Hexagonal Ni2SnTe2 from first principles

The starting structure is a calculated one, made by putting other elements into a structure from the Materials Project or the Crystallography Open Database and relaxing it with the learned potential PET-OMat.

How was it computed?
VASP relaxed the cell in r2SCAN+D3(BJ), with PBE PAW potentials (Ni, Sn_d, Te), a 450 eV cutoff, Gaussian smearing of 0.1 eV. That geometry also served for the hybrid HSE06+D3(BJ) (VASP).

Computing times, on virtual CPUs of a shared Intel Xeon server
Method | k-points | One run
r2SCAN+D3(BJ) (VASP) | 10×10×2 | not given
r2SCAN+rVV10 (VASP) | 10×10×2 | not given
TM (VASP) | 10×10×2 | not given
HSE06+D3(BJ) (VASP) | 10×10×2 | not given
PBEsol+DMFT (w2dynamics) | 10×10×2 | 7.3 min on 8 CPUs
One run is the wall time to compute the 10-atom cell from scratch, at fixed geometry with those k-points, plus any analysis of its bands, orbitals and charges, which differs between methods. HSE06+D3(BJ) (VASP) takes its exact exchange from every second k-point along each axis. DMFT's k-points and times are for primitive cells, which can have fewer atoms, and one run covers its bands and all the iterations of its loop.

The properties listed below are for a state with no moment on Ni. HSE06+D3(BJ) tends to make a metal's bands too wide and its moments too large, so a GGA is often nearer to measurement. The density of states is a broadened average over interpolated bands, and can be 20% or more from the value at the Fermi level itself.

Where are the atoms?
The crystal is hexagonal (P63/mmc). Its primitive cell in fractional coordinates:
a, b, c = 3.862, 3.862, 15.79 Å; α, β, γ = 90°, 90°, 120°
Ni 0 0 0.1653
Ni 0 0 0.8347
Ni 0 0 0.6653
Ni 0 0 0.3347
Sn 0.3333 0.6667 0.25
Sn 0.6667 0.3333 0.75
Te 0.3333 0.6667 0.5889
Te 0.6667 0.3333 0.4111
Te 0.6667 0.3333 0.0889
Te 0.3333 0.6667 0.9111

What does the calculation predict?
Property | r2SCAN+D3(BJ) | HSE06+D3(BJ)
Formation energy (eV/atom) | −0.294 | n/a
Volume per atom (Å³) | 20.40 | n/a
Density of states at E_F (states/eV per atom) | 0.60 | 0.46

It has no band gap in r2SCAN+D3(BJ), and the states at the Fermi level are mainly Ni d and Te p. It has none in HSE06+D3(BJ) either. Dynamical mean-field theory (PBEsol+DMFT in w2dynamics; U = 8.5 eV and J = 0.93 eV on Ni d; a static U of 2 eV on Te p) describes the paramagnet at 600 K. Such results depend on U and J, and some true Mott insulators stay metals. The paramagnet is a Fermi liquid. It has a mass enhancement of 1.2 and no large unscreened d moment.